Computed properties of MgLaPd2 (R-3m)

The starting structure is a calculated one from the Alexandria database (agm002343278).

How was it computed?
r2SCAN: meta-GGA DFT (our DFT code), gave the structure
HSE06: hybrid DFT (our DFT code), at the r2SCAN geometry
PBEsol: plane-wave DFT (our DFT code), relaxed for itself
SevenNet-0: machine-learned potential, relaxed for itself

Computing times, on virtual CPUs of a shared AMD EPYC server
Method | k-points | One run
r2SCAN (our DFT code) | 11×11×11 | 38 s on 1 CPU
r2SCAN (VASP) | 11×11×11 | not given
PBEsol (our DFT code) | 11×11×11 | 27 s on 1 CPU
r2SCAN+rVV10 (VASP) | 11×11×11 | not given
TM (VASP) | 11×11×11 | not given
HSE06 (our DFT code) | 10×10×10 | 77 s on 8 CPUs
HISS (our DFT code) | 10×10×10 | 60 s on 8 CPUs
SevenNet-0 | n/a | under 1 s on 1 CPU
One run is the wall time to compute the 4-atom cell from scratch, at fixed geometry with those k-points, plus any analysis of its bands, orbitals and charges, which differs between methods.

The Fermi velocity is from interpolated bands, which at times puts it 10 to 20% too low. HSE06 tends to make a metal's bands too wide and its moments too large, so a GGA is often nearer to measurement. The density of states is a broadened average over interpolated bands, and can be 20% or more from the value at the Fermi level itself.

What does the calculation predict?
Formation energy (eV/atom): r2SCAN gives −0.764, PBEsol gives −0.704, SevenNet-0 gives −0.785
Volume per atom (Å³): r2SCAN gives 21.78, PBEsol gives 21.06, SevenNet-0 gives 22.05
Bulk modulus (GPa): PBEsol gives 76, SevenNet-0 gives 76
Density of states at E_F (states/eV per atom): r2SCAN gives 0.42, HSE06 gives 0.38, PBEsol gives 0.48
Shear modulus (GPa): PBEsol gives 30, SevenNet-0 gives 24
Debye temperature from elasticity (K): PBEsol gives 243, SevenNet-0 gives 218
Highest phonon at Γ (cm⁻¹): PBEsol gives 288, SevenNet-0 gives 257
Mean Fermi velocity (10⁵ m/s): r2SCAN gives 5.5, HSE06 gives 6.3, PBEsol gives 5.0

It has no band gap in r2SCAN. It has none in HSE06 or HISS either.

What is known of its stability?
At 0 K, PBEsol finds no imaginary vibration at the zone centre.

Where are the atoms?
Trigonal, R-3m (No. 166, hexagonal axes), with a = 4.535 Å, c = 14.673 Å
Mg 3b (0, 0, 1/2)
Pd 6c (0, 0, 0.2116)
La 3a (0, 0, 0)